Relaxed structures: Hf2ZrTi3H6

A uniaxial stress strained Hf2ZrTi3H6 along [001]. Positive strain is tensile. Indices refer to the conventional cell of the ordered crystal (Pm). The atoms and the rest of the lattice relaxed, so that the only stress is the imposed one.

Hf2ZrTi3H6 (Pm), -1.2% uniaxial strain along [001], relaxed in PBE (VASP):
{"group": "Pm", "cell": {"a": 5.687, "b": 3.13, "c": 7.673, "beta": 94.5}, "sites": [["H", "1a", 0.1635, 0, 0.8953], ["H", "1a", 0.1801, 0, 0.4249], ["H", "1a", 0.4993, 0, 0.7567], ["H", "1a", 0.5054, 0, 0.2636], ["H", "1a", 0.823, 0, 0.5866], ["H", "1a", 0.828, 0, 0.0721], ["Hf", "1b", 0.0016, 0.5, 0.5061], ["Hf", "1b", 0.6665, 0.5, 0.167], ["Ti", "1a", 0.5004, 0, 0.5108], ["Ti", "1a", 0.8288, 0, 0.8291], ["Ti", "1b", 0.3341, 0.5, 0.8273], ["Zr", "1a", 0.1694, 0, 0.1605]]}

Hf2ZrTi3H6 (Pm), +1.2% uniaxial strain along [001], relaxed in PBE (VASP):
{"group": "Pm", "cell": {"a": 5.645, "b": 3.111, "c": 7.859, "beta": 94.77}, "sites": [["H", "1a", 0.165, 0, 0.8998], ["H", "1a", 0.179, 0, 0.4207], ["H", "1a", 0.4983, 0, 0.753], ["H", "1a", 0.5066, 0, 0.2673], ["H", "1a", 0.8238, 0, 0.5905], ["H", "1a", 0.8267, 0, 0.068], ["Hf", "1b", 0.0014, 0.5, 0.5062], ["Hf", "1b", 0.6667, 0.5, 0.1671], ["Ti", "1a", 0.5, 0, 0.5108], ["Ti", "1a", 0.8293, 0, 0.829], ["Ti", "1b", 0.3337, 0.5, 0.827], ["Zr", "1a", 0.1695, 0, 0.1606]]}

Hf2ZrTi3H6 (Pm), +2.4% uniaxial strain along [001], relaxed in PBE (VASP):
{"group": "Pm", "cell": {"a": 5.625, "b": 3.102, "c": 7.952, "beta": 94.91}, "sites": [["H", "1a", 0.1657, 0, 0.9018], ["H", "1a", 0.1786, 0, 0.4189], ["H", "1a", 0.4976, 0, 0.7513], ["H", "1a", 0.5072, 0, 0.2689], ["H", "1a", 0.8243, 0, 0.5923], ["H", "1a", 0.826, 0, 0.0662], ["Hf", "1b", 0.0017, 0.5, 0.5064], ["Hf", "1b", 0.667, 0.5, 0.1673], ["Ti", "1a", 0.5, 0, 0.5108], ["Ti", "1a", 0.8294, 0, 0.829], ["Ti", "1b", 0.3329, 0.5, 0.8264], ["Zr", "1a", 0.1696, 0, 0.1606]]}

Hf2ZrTi3H6 (Pm), +2.4% uniaxial strain along [001], other dimensions held, relaxed in PBE (VASP):
{"group": "Pm", "cell": {"a": 5.666, "b": 3.121, "c": 7.952, "beta": 94.73}, "sites": [["H", "1a", 0.1651, 0, 0.9012], ["H", "1a", 0.1788, 0, 0.4199], ["H", "1a", 0.4982, 0, 0.752], ["H", "1a", 0.5066, 0, 0.2677], ["H", "1a", 0.824, 0, 0.5914], ["H", "1a", 0.8267, 0, 0.0673], ["Hf", "1b", 0.0015, 0.5, 0.5063], ["Hf", "1b", 0.6669, 0.5, 0.1673], ["Ti", "1a", 0.5, 0, 0.5108], ["Ti", "1a", 0.8294, 0, 0.8289], ["Ti", "1b", 0.3331, 0.5, 0.8266], ["Zr", "1a", 0.1695, 0, 0.1607]]}
